Relaxed structures: HgMgSeTe

In HgMgSeTe, one Hg atom in 7 was replaced by Cu or In. All runs used one cell of 28 atoms, in which the atoms and the lattice relaxed.

HgMgSeTe (R3m), relaxed in r2SCAN (VASP):
{"group": "R3m", "cell": {"a": 4.478, "c": 21.664}, "sites": [["Hg", "3a", 0, 0, 0.9963], ["Mg", "3a", 0, 0, 0.5045], ["Se", "3a", 0, 0, 0.6227], ["Te", "3a", 0, 0, 0.1265]]}

Cu substituting for Hg in HgMgSeTe (R3m), 1 in 7, relaxed in r2SCAN (VASP):
{"group": "R3", "cell": {"a": 11.72, "c": 21.549}, "sites": [["Cu", "3a", 0, 0, 0.0069], ["Hg", "9b", 0.0518, 0.805, 0.6699], ["Hg", "9b", 0.1426, 0.4206, 0.0055], ["Mg", "3a", 0, 0, 0.4943], ["Mg", "9b", 0.0469, 0.812, 0.1598], ["Mg", "9b", 0.1493, 0.4365, 0.4959], ["Se", "3a", 0, 0, 0.3757], ["Se", "9b", 0.0426, 0.8256, 0.0411], ["Se", "9b", 0.1458, 0.4294, 0.377], ["Te", "3a", 0, 0, 0.8849], ["Te", "9b", 0.0469, 0.8074, 0.539], ["Te", "9b", 0.1415, 0.4267, 0.8743]]}

Cu substituting for Hg in HgMgSeTe (R3m), 1 in 7, relaxed in PBEsol (VASP):
{"group": "R3", "cell": {"a": 11.623, "c": 21.495}, "sites": [["Cu", "3a", 0, 0, 0.0069], ["Hg", "9b", 0.0518, 0.805, 0.6703], ["Hg", "9b", 0.1431, 0.4207, 0.0059], ["Mg", "3a", 0, 0, 0.494], ["Mg", "9b", 0.0468, 0.8117, 0.1592], ["Mg", "9b", 0.1496, 0.4374, 0.4954], ["Se", "3a", 0, 0, 0.375], ["Se", "9b", 0.0424, 0.826, 0.0403], ["Se", "9b", 0.1456, 0.4291, 0.3761], ["Te", "3a", 0, 0, 0.8865], ["Te", "9b", 0.0474, 0.8075, 0.54], ["Te", "9b", 0.1414, 0.4268, 0.8753]]}

In substituting for Hg in HgMgSeTe (R3m), 1 in 7, relaxed in r2SCAN (VASP):
{"group": "R3", "cell": {"a": 11.949, "c": 21.531}, "sites": [["Hg", "9b", 0.0508, 0.8125, 0.6714], ["Hg", "9b", 0.1377, 0.4338, 0.0051], ["In", "3a", 0, 0, 0.0073], ["Mg", "3a", 0, 0, 0.496], ["Mg", "9b", 0.0483, 0.8118, 0.1616], ["Mg", "9b", 0.1416, 0.4261, 0.4962], ["Se", "3a", 0, 0, 0.3771], ["Se", "9b", 0.0502, 0.8167, 0.0415], ["Se", "9b", 0.1468, 0.4307, 0.3772], ["Te", "3a", 0, 0, 0.8754], ["Te", "9b", 0.0457, 0.8076, 0.5387], ["Te", "9b", 0.1434, 0.4281, 0.8731]]}

In substituting for Hg in HgMgSeTe (R3m), 1 in 7, relaxed in PBEsol (VASP):
{"group": "R3", "cell": {"a": 11.832, "c": 21.543}, "sites": [["Hg", "9b", 0.0488, 0.8117, 0.6707], ["Hg", "9b", 0.1399, 0.4321, 0.0048], ["In", "3a", 0, 0, 0.0078], ["Mg", "3a", 0, 0, 0.4949], ["Mg", "9b", 0.048, 0.8103, 0.1619], ["Mg", "9b", 0.1419, 0.4271, 0.4953], ["Se", "3a", 0, 0, 0.3757], ["Se", "9b", 0.0494, 0.8103, 0.0422], ["Se", "9b", 0.1455, 0.4308, 0.3765], ["Te", "3a", 0, 0, 0.8751], ["Te", "9b", 0.047, 0.8089, 0.5401], ["Te", "9b", 0.143, 0.4283, 0.8739]]}
